Relaxed structures: CrFCl2

Biaxial strain was applied to CrFCl2 in the (001) plane. Positive strain is tensile. Indices refer to the conventional cell of the ordered crystal (Immm). The atoms and the rest of the lattice relaxed, so that the only stress is the imposed one.

CrFCl2 (Immm), spin-polarized, relaxed in vdW-DF-C09 (SIESTA):
{"group": "Immm", "cell": {"a": 3.356, "b": 3.818, "c": 10.939}, "sites": [["Cl", "4j", 0, 0.5, 0.3529], ["Cr", "2a", 0, 0, 0], ["F", "2d", 0, 0.5, 0]]}

CrFCl2 (Immm), -1% biaxial strain in the (001) plane, spin-polarized, relaxed in r2SCAN+rVV10 (VASP):
{"group": "Immm", "cell": {"a": 3.345, "b": 3.796, "c": 11.615}, "sites": [["Cl", "4j", 0, 0.5, 0.3597], ["Cr", "2a", 0, 0, 0], ["F", "2d", 0, 0.5, 0]]}

CrFCl2 (Immm), -1% biaxial strain in the (001) plane, spin-polarized, relaxed in rev-vdW-DF2 (VASP):
{"group": "Immm", "cell": {"a": 3.352, "b": 3.811, "c": 11.595}, "sites": [["Cl", "4j", 0, 0.5, 0.3597], ["Cr", "2a", 0, 0, 0], ["F", "2d", 0, 0.5, 0]]}

CrFCl2 (Immm), -1% biaxial strain in the (001) plane, spin-polarized, relaxed in vdW-DF-C09 (SIESTA):
{"group": "Immm", "cell": {"a": 3.322, "b": 3.779, "c": 11.061}, "sites": [["Cl", "4j", 0, 0.5, 0.3534], ["Cr", "2a", 0, 0, 0], ["F", "2d", 0, 0.5, 0]]}

CrFCl2 (Immm), +1% biaxial strain in the (001) plane, spin-polarized, relaxed in r2SCAN+rVV10 (VASP):
{"group": "Immm", "cell": {"a": 3.412, "b": 3.872, "c": 11.397}, "sites": [["Cl", "4j", 0, 0.5, 0.3591], ["Cr", "2a", 0, 0, 0], ["F", "2d", 0, 0.5, 0]]}

CrFCl2 (Immm), +1% biaxial strain in the (001) plane, spin-polarized, relaxed in rev-vdW-DF2 (VASP):
{"group": "Immm", "cell": {"a": 3.42, "b": 3.888, "c": 11.381}, "sites": [["Cl", "4j", 0, 0.5, 0.3591], ["Cr", "2a", 0, 0, 0], ["F", "2d", 0, 0.5, 0]]}

CrFCl2 (Immm), +1% biaxial strain in the (001) plane, spin-polarized, relaxed in vdW-DF-C09 (SIESTA):
{"group": "Immm", "cell": {"a": 3.389, "b": 3.856, "c": 10.828}, "sites": [["Cl", "4j", 0, 0.5, 0.3525], ["Cr", "2a", 0, 0, 0], ["F", "2d", 0, 0.5, 0]]}

CrFCl2 (Immm), +2% biaxial strain in the (001) plane, spin-polarized, relaxed in r2SCAN+rVV10 (VASP):
{"group": "Immm", "cell": {"a": 3.446, "b": 3.911, "c": 11.284}, "sites": [["Cl", "4j", 0, 0.5, 0.3587], ["Cr", "2a", 0, 0, 0], ["F", "2d", 0, 0.5, 0]]}

CrFCl2 (Immm), +2% biaxial strain in the (001) plane, spin-polarized, relaxed in rev-vdW-DF2 (VASP):
{"group": "Immm", "cell": {"a": 3.454, "b": 3.927, "c": 11.274}, "sites": [["Cl", "4j", 0, 0.5, 0.3588], ["Cr", "2a", 0, 0, 0], ["F", "2d", 0, 0.5, 0]]}

CrFCl2 (Immm), +2% biaxial strain in the (001) plane, spin-polarized, relaxed in vdW-DF-C09 (SIESTA):
{"group": "Immm", "cell": {"a": 3.423, "b": 3.894, "c": 10.706}, "sites": [["Cl", "4j", 0, 0.5, 0.3519], ["Cr", "2a", 0, 0, 0], ["F", "2d", 0, 0.5, 0]]}

CrFCl2 (Immm), +2% biaxial strain in the (001) plane, other dimensions held, spin-polarized, relaxed in r2SCAN+rVV10 (VASP):
{"group": "Immm", "cell": {"a": 3.446, "b": 3.911, "c": 11.507}, "sites": [["Cl", "4j", 0, 0.5, 0.3612], ["Cr", "2a", 0, 0, 0], ["F", "2d", 0, 0.5, 0]]}

CrFCl2 (Immm), +2% biaxial strain in the (001) plane, other dimensions held, spin-polarized, relaxed in rev-vdW-DF2 (VASP):
{"group": "Immm", "cell": {"a": 3.454, "b": 3.927, "c": 11.487}, "sites": [["Cl", "4j", 0, 0.5, 0.3611], ["Cr", "2a", 0, 0, 0], ["F", "2d", 0, 0.5, 0]]}

CrFCl2 (Immm), +2% biaxial strain in the (001) plane, other dimensions held, spin-polarized, relaxed in vdW-DF-C09 (SIESTA):
{"group": "Immm", "cell": {"a": 3.423, "b": 3.894, "c": 10.94}, "sites": [["Cl", "4j", 0, 0.5, 0.3546], ["Cr", "2a", 0, 0, 0], ["F", "2d", 0, 0.5, 0]]}
